Relaxed structures: SnGeSiN4

In SnGeSiN4, every Sn atom was replaced by Ti, Zr, Hf or Pb. Each began in the structure of SnGeSiN4, and the atoms and the lattice relaxed within its symmetry.

SnGeSiN4 (Pm), relaxed in PBEsol (VASP):
{"group": "Pm", "cell": {"a": 7.912, "b": 3.13, "c": 7.951, "beta": 116.25}, "sites": [["Ge", "1a", 0.162, 0, 0.7844], ["Ge", "1b", 0.8569, 0.5, 0.235], ["N", "1a", 0.3024, 0, 0.6534], ["N", "1a", 0.3547, 0, 0.0376], ["N", "1a", 0.6107, 0, 0.6085], ["N", "1a", 0.9987, 0, 0.3175], ["N", "1b", 0.0278, 0.5, 0.7489], ["N", "1b", 0.3014, 0.5, 0.3236], ["N", "1b", 0.6591, 0.5, 0.2981], ["N", "1b", 0.7379, 0.5, 0.9792], ["Si", "1a", 0.2506, 0, 0.4132], ["Si", "1b", 0.4152, 0.5, 0.1744], ["Sn", "1a", 0.5763, 0, 0.8479], ["Sn", "1b", 0.7464, 0.5, 0.5783]]}

ZrGeSiN4 (Pm), relaxed in PBEsol (VASP):
{"group": "Pm", "cell": {"a": 7.76, "b": 3.141, "c": 7.989, "beta": 113.49}, "sites": [["Ge", "1a", 0.7879, 0, 0.1661], ["Ge", "1b", 0.2267, 0.5, 0.8531], ["N", "1a", 0.0361, 0, 0.3701], ["N", "1a", 0.3049, 0, 0.9916], ["N", "1a", 0.6216, 0, 0.6223], ["N", "1a", 0.6427, 0, 0.2971], ["N", "1b", 0.303, 0.5, 0.661], ["N", "1b", 0.3209, 0.5, 0.3001], ["N", "1b", 0.7591, 0.5, 0.0359], ["N", "1b", 0.9731, 0.5, 0.7231], ["Si", "1a", 0.403, 0, 0.234], ["Si", "1b", 0.1772, 0.5, 0.4262], ["Zr", "1a", 0.851, 0, 0.5647], ["Zr", "1b", 0.5927, 0.5, 0.7548]]}

HfGeSiN4 (Pm), relaxed in PBEsol (VASP):
{"group": "Pm", "cell": {"a": 7.765, "b": 3.135, "c": 7.975, "beta": 113.87}, "sites": [["Ge", "1a", 0.7854, 0, 0.1654], ["Ge", "1b", 0.2278, 0.5, 0.8523], ["Hf", "1a", 0.8498, 0, 0.5641], ["Hf", "1b", 0.5927, 0.5, 0.7541], ["N", "1a", 0.0348, 0, 0.3716], ["N", "1a", 0.3033, 0, 0.9917], ["N", "1a", 0.6266, 0, 0.6268], ["N", "1a", 0.6426, 0, 0.2981], ["N", "1b", 0.3072, 0.5, 0.6625], ["N", "1b", 0.3202, 0.5, 0.3009], ["N", "1b", 0.7554, 0.5, 0.0338], ["N", "1b", 0.9752, 0.5, 0.717], ["Si", "1a", 0.4022, 0, 0.2346], ["Si", "1b", 0.1768, 0.5, 0.427]]}

PbGeSiN4 (Pm), relaxed in PBEsol (VASP):
{"group": "Pm", "cell": {"a": 7.778, "b": 3.16, "c": 8.109, "beta": 115.79}, "sites": [["Ge", "1a", 0.1523, 0, 0.7877], ["Ge", "1b", 0.8759, 0.5, 0.2378], ["N", "1a", 0.0132, 0, 0.33], ["N", "1a", 0.2927, 0, 0.6566], ["N", "1a", 0.3416, 0, 0.0354], ["N", "1a", 0.5705, 0, 0.5885], ["N", "1b", 0.0195, 0.5, 0.7629], ["N", "1b", 0.3048, 0.5, 0.3233], ["N", "1b", 0.6544, 0.5, 0.2736], ["N", "1b", 0.7778, 0.5, 0.984], ["Pb", "1a", 0.5812, 0, 0.8648], ["Pb", "1b", 0.7319, 0.5, 0.5582], ["Si", "1a", 0.2788, 0, 0.4303], ["Si", "1b", 0.4054, 0.5, 0.1668]]}

PbGeSiN4 (Pm), held on the lattice of SnGeSiN4, relaxed in PBEsol (VASP):
{"group": "Pm", "cell": {"a": 7.912, "b": 3.13, "c": 7.952, "beta": 116.26}, "sites": [["Ge", "1a", 0.1533, 0, 0.7845], ["Ge", "1b", 0.8744, 0.5, 0.2399], ["N", "1a", 0.0127, 0, 0.3294], ["N", "1a", 0.2927, 0, 0.6545], ["N", "1a", 0.3481, 0, 0.035], ["N", "1a", 0.5674, 0, 0.5871], ["N", "1b", 0.0231, 0.5, 0.763], ["N", "1b", 0.3015, 0.5, 0.3179], ["N", "1b", 0.6575, 0.5, 0.2779], ["N", "1b", 0.774, 0.5, 0.9803], ["Pb", "1a", 0.5757, 0, 0.8676], ["Pb", "1b", 0.7338, 0.5, 0.57], ["Si", "1a", 0.2738, 0, 0.424], ["Si", "1b", 0.4119, 0.5, 0.1689]]}
